Relaxed structures: Mn5Fe2Ni3

Films of Mn5Fe2Ni3 with (110) faces were cut to different thicknesses. Each has the bulk's composition, and bare surfaces. The in-plane lattice was held at the bulk's, and all atoms relaxed.

Mn5Fe2Ni3 (P4/mmm), spin-polarized, relaxed in r2SCAN (doubtful):
{"group": "P4/mmm", "cell": {"a": 2.844, "c": 15.717}, "sites": [["Fe", "2h", 0.5, 0.5, 0.2979], ["Mn", "1a", 0, 0, 0], ["Mn", "2g", 0, 0, 0.1919], ["Mn", "2g", 0, 0, 0.4043], ["Ni", "1d", 0.5, 0.5, 0.5], ["Ni", "2h", 0.5, 0.5, 0.0949]]}

The (110) surface of Mn5Fe2Ni3 (P4/mmm), 4.0 Å film, spin-polarized, relaxed in PBEsol:
20
Lattice="13.9498 0 0 0 4.0294 0 0 0 15.0123" pbc="T T F"
Mn 2.661 2.015 5.935
Mn 11.289 2.015 5.935
Mn 0 2.015 6.417
Mn 5.588 2.015 6.36
Mn 8.362 2.015 6.36
Ni 1.482 0 6.715
Ni 6.975 0 6.685
Ni 12.468 0 6.715
Fe 3.944 0 6.882
Fe 10.006 0 6.882
Fe 3.944 2.015 8.131
Fe 10.006 2.015 8.131
Ni 1.482 2.015 8.297
Ni 6.975 2.015 8.327
Ni 12.468 2.015 8.297
Mn 0 0 8.596
Mn 5.588 0 8.652
Mn 8.362 0 8.652
Mn 2.661 0 9.077
Mn 11.289 0 9.077

The (110) surface of Mn5Fe2Ni3 (P4/mmm), 4.0 Å film, spin-polarized, relaxed in r2SCAN:
20
Lattice="14.6109 0 0 0 4.0742 0 0 0 15.0123" pbc="T T F"
Mn 2.739 2.037 5.857
Mn 11.872 2.037 5.857
Mn 0 2.037 6.373
Mn 5.859 2.037 6.373
Mn 8.752 2.037 6.373
Ni 7.305 0 6.678
Ni 1.621 0 6.773
Ni 12.99 0 6.773
Fe 4.081 0 6.86
Fe 10.529 0 6.86
Ni 1.621 2.037 8.24
Fe 4.081 2.037 8.153
Fe 10.529 2.037 8.153
Ni 12.99 2.037 8.24
Ni 7.305 2.037 8.335
Mn 0 0 8.639
Mn 5.859 0 8.639
Mn 8.752 0 8.639
Mn 2.739 0 9.155
Mn 11.872 0 9.155

The (110) surface of Mn5Fe2Ni3 (P4/mmm), 6.0 Å film, spin-polarized, relaxed in PBEsol (doubtful):
30
Lattice="13.9498 0 0 0 4.0294 0 0 0 17.0247" pbc="T T F"
Mn 0 2.015 6.374
Mn 2.81 2.015 6.427
Mn 5.566 2.015 6.425
Mn 8.384 2.015 6.425
Mn 11.14 2.015 6.427
Ni 1.411 0 6.608
Ni 6.975 0 6.613
Ni 12.539 0 6.608
Fe 4.182 0 6.734
Fe 9.768 0 6.734
Mn 0 0 8.512
Mn 2.772 0 8.512
Mn 5.599 0 8.512
Mn 8.351 0 8.512
Mn 11.178 0 8.512
Ni 1.4 2.015 8.512
Fe 4.187 2.015 8.512
Ni 6.975 2.015 8.512
Fe 9.762 2.015 8.512
Ni 12.55 2.015 8.512
Fe 4.182 0 10.291
Fe 9.768 0 10.291
Ni 1.411 0 10.416
Ni 6.975 0 10.412
Ni 12.539 0 10.416
Mn 2.81 2.015 10.598
Mn 5.566 2.015 10.6
Mn 8.384 2.015 10.6
Mn 11.14 2.015 10.598
Mn 0 2.015 10.651

The (110) surface of Mn5Fe2Ni3 (P4/mmm), 6.0 Å film, spin-polarized, relaxed in r2SCAN (doubtful):
30
Lattice="14.6109 0 0 0 4.0742 0 0 0 17.0247" pbc="T T F"
Mn 0 2.037 6.339
Mn 2.763 2.037 6.428
Mn 5.94 2.037 6.417
Mn 8.671 2.037 6.417
Mn 11.847 2.037 6.428
Fe 4.349 0 6.506
Fe 10.262 0 6.506
Ni 1.413 0 6.562
Ni 7.305 0 6.586
Ni 13.198 0 6.562
Mn 0 0 8.512
Mn 2.826 0 8.512
Mn 5.865 0 8.512
Mn 8.746 0 8.512
Mn 11.785 0 8.512
Ni 1.378 2.037 8.512
Fe 4.352 2.037 8.512
Ni 7.305 2.037 8.512
Fe 10.259 2.037 8.512
Ni 13.233 2.037 8.512
Ni 7.305 0 10.439
Ni 1.413 0 10.462
Fe 4.349 0 10.518
Fe 10.262 0 10.518
Ni 13.198 0 10.462
Mn 2.763 2.037 10.597
Mn 5.94 2.037 10.608
Mn 8.671 2.037 10.608
Mn 11.847 2.037 10.597
Mn 0 2.037 10.685

The (110) surface of Mn5Fe2Ni3 (P4/mmm), 8.0 Å film, spin-polarized, relaxed in PBEsol (doubtful):
40
Lattice="13.9498 0 0 0 4.0294 0 0 0 19.037" pbc="T T F"
Mn 0 2.015 6.339
Mn 2.821 2.015 6.402
Mn 5.574 2.015 6.374
Mn 8.376 2.015 6.374
Mn 11.128 2.015 6.402
Ni 1.434 0 6.646
Ni 12.516 0 6.646
Ni 6.975 0 6.667
Fe 4.212 0 6.759
Fe 9.738 0 6.759
Ni 6.975 2.015 8.423
Mn 0 0 8.524
Ni 1.401 2.015 8.457
Fe 4.204 2.015 8.512
Fe 9.746 2.015 8.512
Ni 12.549 2.015 8.457
Mn 2.814 0 8.563
Mn 5.582 0 8.576
Mn 8.367 0 8.576
Mn 11.136 0 8.563
Fe 4.204 0 10.525
Fe 9.746 0 10.525
Mn 0 2.015 10.513
Mn 2.814 2.015 10.474
Mn 5.582 2.015 10.461
Mn 8.367 2.015 10.461
Mn 11.136 2.015 10.474
Ni 1.401 0 10.58
Ni 6.975 0 10.614
Ni 12.549 0 10.58
Fe 4.212 2.015 12.278
Fe 9.738 2.015 12.278
Ni 1.434 2.015 12.391
Ni 6.975 2.015 12.37
Ni 12.516 2.015 12.391
Mn 2.821 0 12.635
Mn 11.128 0 12.635
Mn 0 0 12.698
Mn 5.574 0 12.663
Mn 8.376 0 12.663

The (110) surface of Mn5Fe2Ni3 (P4/mmm), 8.0 Å film, spin-polarized, relaxed in r2SCAN (doubtful):
40
Lattice="14.6109 0 0 0 4.0742 0 0 0 19.037" pbc="T T F"
Mn 2.702 2.037 6.222
Mn 5.991 2.037 6.222
Mn 8.62 2.037 6.222
Mn 11.909 2.037 6.222
Mn 0 2.037 6.294
Ni 1.418 0 6.592
Fe 4.349 0 6.597
Ni 7.305 0 6.614
Fe 10.262 0 6.597
Ni 13.193 0 6.592
Fe 4.349 2.037 8.171
Fe 10.262 2.037 8.171
Ni 1.407 2.037 8.431
Ni 7.305 2.037 8.427
Ni 13.204 2.037 8.431
Mn 0 0 8.523
Mn 2.85 0 8.572
Mn 5.859 0 8.575
Mn 8.752 0 8.575
Mn 11.761 0 8.572
Mn 0 2.037 10.514
Mn 2.85 2.037 10.465
Mn 5.859 2.037 10.462
Mn 8.752 2.037 10.462
Mn 11.761 2.037 10.465
Ni 1.407 0 10.606
Ni 7.305 0 10.61
Ni 13.204 0 10.606
Fe 4.349 0 10.866
Fe 10.262 0 10.866
Ni 1.418 2.037 12.445
Fe 4.349 2.037 12.44
Ni 7.305 2.037 12.423
Fe 10.262 2.037 12.44
Ni 13.193 2.037 12.445
Mn 0 0 12.743
Mn 2.702 0 12.815
Mn 5.991 0 12.815
Mn 8.62 0 12.815
Mn 11.909 0 12.815
